Relaxed structures: Si6C5Ge

In Si6C5Ge, one C atom in 10 (site 3 of 5) was replaced by B or N. All runs used one cell of 24 atoms, in which the atoms and the lattice relaxed.

Si6C5Ge (P1), relaxed in PBE (VASP):
24
Lattice="-0.0004 6.3234 0.0002 1.8723 -3.162 -5.335 -8.479 1.5814 -0.0193" pbc="T T T"
C -6.523 1.581 -5.296
C -6.523 4.743 -5.296
Si -3.168 0 -5.13
Si -3.168 3.162 -5.13
C -1.258 0 -4.444
C -1.259 3.162 -4.443
Si -6.248 0 -4.246
Si -6.248 3.162 -4.246
C -4.478 0 -3.633
C -4.478 3.162 -3.633
Si -0.762 -1.581 -3.501
Si -0.762 1.581 -3.501
C -7.472 0 -2.708
C -7.473 3.162 -2.708
Si -4.387 1.581 -2.543
Si -4.387 4.743 -2.543
Ge -2.247 1.581 -1.854
Ge -2.247 4.743 -1.854
Si -7.249 1.581 -1.563
Si -7.249 4.743 -1.563
C -5.423 1.581 -0.893
C -5.423 4.743 -0.893
Si -1.742 3.162 -0.344
Si -1.743 6.324 -0.344

B substituting for C (site 3 of 5) in Si6C5Ge (P1), 1 in 10, relaxed in PBE (VASP):
24
Lattice="-0.0007 6.33 0.0001 1.874 -3.1652 -5.39 -8.5165 1.5834 -0.0301" pbc="T T T"
C -6.554 1.577 -5.353
C -6.557 4.754 -5.353
Si -3.17 0.01 -5.196
Si -3.202 3.155 -5.208
C -1.27 0.02 -4.521
C -1.286 3.146 -4.525
Si -6.267 0.001 -4.287
Si -6.285 3.165 -4.287
C -4.466 0.001 -3.688
C -4.508 3.165 -3.669
Si -0.789 -1.582 -3.573
Si -0.76 1.583 -3.528
B -7.511 0 -2.743
C -7.508 3.166 -2.738
Si -4.421 1.575 -2.57
Si -4.43 4.755 -2.564
Ge -2.262 1.588 -1.879
Ge -2.272 4.744 -1.902
Si -7.289 1.588 -1.583
Si -7.294 4.743 -1.585
C -5.434 1.596 -0.892
C -5.456 4.733 -0.899
Si -1.729 3.173 -0.335
Si -1.738 6.324 -0.34

N substituting for C (site 3 of 5) in Si6C5Ge (P1), 1 in 10, relaxed in PBE (VASP):
24
Lattice="0.001 6.3104 0.0003 1.8619 -3.1552 -5.3411 -8.4431 1.5763 -0.022" pbc="T T T"
C -6.497 1.584 -5.304
C -6.501 4.724 -5.302
Si -3.174 0 -5.136
Si -3.155 3.153 -5.132
C -1.261 0.003 -4.446
C -1.259 3.152 -4.446
Si -6.222 -0.002 -4.297
Si -6.226 3.154 -4.251
C -4.483 -0.002 -3.632
C -4.459 3.155 -3.642
Si -0.747 -1.577 -3.537
Si -0.767 1.576 -3.514
N -7.437 -0.001 -2.714
C -7.447 3.153 -2.71
Si -4.374 1.578 -2.551
Si -4.348 4.73 -2.553
Ge -2.24 1.578 -1.861
Ge -2.199 4.734 -1.858
Si -7.214 1.611 -1.526
Si -7.208 4.697 -1.529
C -5.404 1.571 -0.898
C -5.392 4.737 -0.905
Si -1.742 3.146 -0.342
Si -1.742 6.32 -0.343
